Relaxed structures: ZrNb2TiSi4

In ZrNb2TiSi4, every Nb atom was replaced by Hf or Ta. Each began in the structure of ZrNb2TiSi4, and the atoms and the lattice relaxed within its symmetry.

ZrNb2TiSi4 (Pmm2), unstable to distortion according to a learned potential, relaxed in PBEsol (Quantum ESPRESSO):
{"group": "Pmm2", "cell": {"a": 3.634, "b": 7.531, "c": 4.572}, "sites": [["Nb", "1a", 0, 0, 0.0468], ["Nb", "1d", 0.5, 0.5, 0.5483], ["Si", "2g", 0, 0.2571, 0.5579], ["Si", "2h", 0.5, 0.2589, 0.0498], ["Ti", "1b", 0, 0.5, 0.0499], ["Zr", "1c", 0.5, 0, 0.5457]]}

ZrNb2TiSi4 (Pmm2), unstable to distortion according to a learned potential, relaxed in PBE (CP2K):
{"group": "Pmm2", "cell": {"a": 3.677, "b": 7.572, "c": 4.659}, "sites": [["Nb", "1a", 0, 0, 0.0457], ["Nb", "1d", 0.5, 0.5, 0.5479], ["Si", "2g", 0, 0.2571, 0.5596], ["Si", "2h", 0.5, 0.2588, 0.0495], ["Ti", "1b", 0, 0.5, 0.0497], ["Zr", "1c", 0.5, 0, 0.5447]]}

ZrHf2TiSi4 (Pmm2), unstable to distortion according to a learned potential, relaxed in PBEsol (Quantum ESPRESSO):
{"group": "Pmm2", "cell": {"a": 3.781, "b": 7.548, "c": 4.658}, "sites": [["Hf", "1a", 0, 0, 0.0883], ["Hf", "1d", 0.5, 0.5, 0.5029], ["Si", "2g", 0, 0.2519, 0.5824], ["Si", "2h", 0.5, 0.2619, 0.0285], ["Ti", "1b", 0, 0.5, 0.0058], ["Zr", "1c", 0.5, 0, 0.5873]]}

ZrHf2TiSi4 (Pmm2), unstable to distortion according to a learned potential, relaxed in PBE (CP2K):
{"group": "Pmm2", "cell": {"a": 3.83, "b": 7.558, "c": 4.756}, "sites": [["Hf", "1a", 0, 0, 0.0856], ["Hf", "1d", 0.5, 0.5, 0.5069], ["Si", "2g", 0, 0.2525, 0.5767], ["Si", "2h", 0.5, 0.2613, 0.0329], ["Ti", "1b", 0, 0.5, 0.0088], ["Zr", "1c", 0.5, 0, 0.5856]]}

ZrTa2TiSi4 (Pmm2), unstable to distortion according to a learned potential, relaxed in PBEsol (Quantum ESPRESSO):
{"group": "Pmm2", "cell": {"a": 3.633, "b": 7.503, "c": 4.582}, "sites": [["Si", "2g", 0, 0.2568, 0.56], ["Si", "2h", 0.5, 0.2586, 0.0506], ["Ta", "1a", 0, 0, 0.0448], ["Ta", "1d", 0.5, 0.5, 0.5472], ["Ti", "1b", 0, 0.5, 0.049], ["Zr", "1c", 0.5, 0, 0.5436]]}

ZrTa2TiSi4 (Pmm2), unstable to distortion according to a learned potential, relaxed in PBE (CP2K):
{"group": "Pmm2", "cell": {"a": 3.672, "b": 7.532, "c": 4.659}, "sites": [["Si", "2g", 0, 0.2573, 0.5619], ["Si", "2h", 0.5, 0.2582, 0.0504], ["Ta", "1a", 0, 0, 0.0432], ["Ta", "1d", 0.5, 0.5, 0.547], ["Ti", "1b", 0, 0.5, 0.049], ["Zr", "1c", 0.5, 0, 0.5423]]}

ZrHf2TiSi4 (Pmm2), held on the lattice of ZrNb2TiSi4, relaxed in PBEsol (Quantum ESPRESSO):
{"group": "Pmm2", "cell": {"a": 3.634, "b": 7.531, "c": 4.57}, "sites": [["Hf", "1a", 0, 0, 0.0872], ["Hf", "1d", 0.5, 0.5, 0.5024], ["Si", "2g", 0, 0.2522, 0.5859], ["Si", "2h", 0.5, 0.2619, 0.0262], ["Ti", "1b", 0, 0.5, 0.008], ["Zr", "1c", 0.5, 0, 0.584]]}

ZrHf2TiSi4 (Pmm2), held on the lattice of ZrNb2TiSi4, relaxed in PBE (CP2K):
{"group": "Pmm2", "cell": {"a": 3.673, "b": 7.575, "c": 4.665}, "sites": [["Hf", "1a", 0, 0, 0.0843], ["Hf", "1d", 0.5, 0.5, 0.5039], ["Si", "2g", 0, 0.2525, 0.5855], ["Si", "2h", 0.5, 0.2617, 0.0279], ["Ti", "1b", 0, 0.5, 0.0084], ["Zr", "1c", 0.5, 0, 0.5826]]}
